Relaxed structures: Fe5Co3Pt2

In Fe5Co3Pt2, every Fe atom was replaced by Mn, Mo or W. Each began in the structure of Fe5Co3Pt2, and the atoms and the lattice relaxed within its symmetry.

W5Co3Pt2 (P4/mmm), held on the lattice of Fe5Co3Pt2, relaxed in PBE (GPAW):
{"group": "P4/mmm", "cell": {"a": 2.786, "c": 16.231}, "sites": [["Co", "1c", 0.5, 0.5, 0], ["Co", "2h", 0.5, 0.5, 0.1832], ["Pt", "2h", 0.5, 0.5, 0.3901], ["W", "1b", 0, 0, 0.5], ["W", "2g", 0, 0, 0.0918], ["W", "2g", 0, 0, 0.2765]]}
